Crystal record: Nb2MoS4Se2 (P-6m2)

Nb2MoS4Se2 was modelled from W2MoS4Se2 (P-6m2) by replacing W by Nb.

How was it computed?
VASP relaxed the cell in r2SCAN+rVV10, with PBE PAW potentials (S, Se, Nb_sv, Mo_sv), a 500 eV cutoff, Gaussian smearing of 0.1 eV. That geometry also served for the hybrid HSE06 (VASP). A copy was also relaxed with rev-vdW-DF2 (VASP).

Computing times, on virtual CPUs of a shared Intel Xeon server
Method | k-points | One run
r2SCAN+rVV10 (VASP) | 11×11×2 | 3.4 min on 4 CPUs
rev-vdW-DF2 (VASP) | 11×11×2 | 2.7 min on 4 CPUs
TASK (VASP) | 11×11×2 | 3.5 min on 2 CPUs
HSE06 (VASP) | 10×10×2 | 35 min on 16 CPUs
One run is the wall time to compute the 9-atom cell from scratch, at fixed geometry with those k-points, plus any analysis of its bands, orbitals and charges, which differs between methods. HSE06 (VASP) takes its exact exchange from every second k-point along each axis.

The formation energy's elemental references include the S8 molecule. HSE06 tends to make a metal's bands too wide and its moments too large, so a GGA is often nearer to measurement. The density of states is a broadened average over interpolated bands, and can be 20% or more from the value at the Fermi level itself.

What does the calculation predict?
Property | Method and value
Formation energy (eV/atom) | r2SCAN+rVV10 gives −1.096, rev-vdW-DF2 gives −1.033
Volume per atom (Å³) | r2SCAN+rVV10 gives 20.45, rev-vdW-DF2 gives 20.04
Density of states at E_F (states/eV per atom) | r2SCAN+rVV10 gives 0.66, HSE06 gives 0.45, rev-vdW-DF2 gives 0.67

It has no band gap in r2SCAN+rVV10, and the states at the Fermi level are mainly Nb d. It has none in HSE06 either.

Where are the atoms?
data_Nb2MoS4Se2
_symmetry_space_group_name_H-M 'P-6m2'
_symmetry_Int_Tables_number 187
_cell_length_a 3.329
_cell_length_b 3.329
_cell_length_c 19.181
_cell_angle_alpha 90
_cell_angle_beta 90
_cell_angle_gamma 120
loop_
_atom_site_label
_atom_site_fract_x
_atom_site_fract_y
_atom_site_fract_z
S1 0 0 0.248
S2 0 0 0.4102
Se1 0.6667 0.3333 0.0861
Mo1 0 0 0
Nb1 0.6667 0.3333 0.3294